Relaxed structures: NbNO

The amount of P in NbNO was varied, by putting it in place of one O atom in cells of 24 and 12 atoms. In each cell the atoms and the lattice relaxed.

P substituting for O in NbNO (P21/c), 12.5% P, relaxed in PBEsol (VASP):
24
Lattice="-4.0485 0.11 -5.0417 4.8986 5.0436 -0.1049 5.0562 -5.2004 -0.015" pbc="T T T"
N 3.738 1.272 -4.998
N -1.161 1.403 -5.041
O 5.493 -0.816 -4.253
O 0.29 -0.573 -4.191
Nb -2.635 0.197 -3.969
Nb 2.128 0.237 -4.013
P 1.479 -2.69 -3.902
Nb 4.243 -2.392 -3.689
Nb 3.982 2.711 -3.619
O 0.934 1.819 -3.363
N 2.377 -1.564 -2.896
N 2.564 3.82 -2.625
N 3.159 1.089 -2.493
N 3.252 -3.937 -2.4
O 4.863 3.203 -1.768
O 4.884 -1.762 -1.725
Nb 6.651 2.137 -1.412
Nb 1.635 2.342 -1.398
Nb 8.738 -0.38 -1.187
Nb 3.666 -0.293 -1.083
O 0.528 0.711 -0.891
O 5.439 0.707 -0.873
N 2.256 -1.404 -0.117
N 7.27 -1.355 -0.135

P substituting for O in NbNO (P21/c), 25% P, relaxed in PBEsol (VASP):
12
Lattice="5.1737 -0.4452 0.1687 -0.446 5.0975 0.0314 -0.7268 0.1132 5.4054" pbc="T T T"
N 3.076 1.109 0.274
O 4.296 3.964 1.096
Nb 1.479 -0.079 1.156
Nb 2.929 2.578 1.635
P 0.092 2.011 1.892
N 1.05 3.341 2.388
N 2.472 0.769 2.877
O 3.263 3.223 3.634
Nb 1.351 2.13 4.061
Nb 3.244 -0.201 4.515
O -0.086 0.897 4.72
N 1.287 3.753 5.352
